Computed properties of Co4Pd3Ni (Amm2)

The starting structure is that of Co (Fm-3m), with 1/8 of the Co replaced by Ni and 3/8 of the Co replaced by Pd in one ordered arrangement.

The geometry is from PBEsol (VASP, 450 eV cutoff) under symmetry constraints. Single-point runs followed with LAK (VASP). Values from the machine-learned potential PET-OMat-S follow a separate relaxation.

Computing times, on virtual CPUs of a shared server
Method | k-points | One run
PBEsol (VASP) | 15×8×8 | 3.5 min on 8 CPUs
LAK (VASP) | 15×8×8 | 24 min on 16 CPUs
PET-OMat-S | n/a | under 1 s on 1 CPU
One run is the wall time to compute the 8-atom cell from scratch, at fixed geometry with those k-points, plus any analysis of its bands, orbitals and charges, which differs between methods.

The density of states is a broadened average over interpolated bands, and can be 20% or more from the value at the Fermi level itself. Bulk Co4Pd3Ni was computed with parallel spins. At its relaxed geometry under PBEsol, one antiparallel start ends about 210 meV per magnetic atom higher, and no other order was tried.

data_Co4Pd3Ni
_symmetry_space_group_name_H-M 'Amm2'
_symmetry_Int_Tables_number 38
_cell_length_a 2.608
_cell_length_b 14.347
_cell_length_c 5.186
_cell_angle_alpha 90
_cell_angle_beta 90
_cell_angle_gamma 90
loop_
_atom_site_label
_atom_site_fract_x
_atom_site_fract_y
_atom_site_fract_z
Co1 0 0.1327 0.1216
Co2 0.5 0.2484 0.3764
Ni1 0.5 0 0.8819
Pd1 0 0.3715 0.1337
Pd2 0.5 0 0.3548

Property | PBEsol | PET-OMat-S | LAK
Formation energy (eV/atom) | 0.070 | 0.056 | n/a
Spin moment per atom (μB) | 1.09 | n/a | 1.18
Volume per atom (Å³) | 12.13 | 12.69 | n/a
Bulk modulus (GPa) | n/a | 175 | n/a
Density of states at E_F (states/eV per atom) | 1.03 | n/a | 0.74

It has no band gap in PBEsol, and the states at the Fermi level are mainly Co d and Pd d.

At 0 K, PET-OMat-S finds no imaginary vibration in a supercell of 32 atoms. In PBEsol it is unstable against its elements.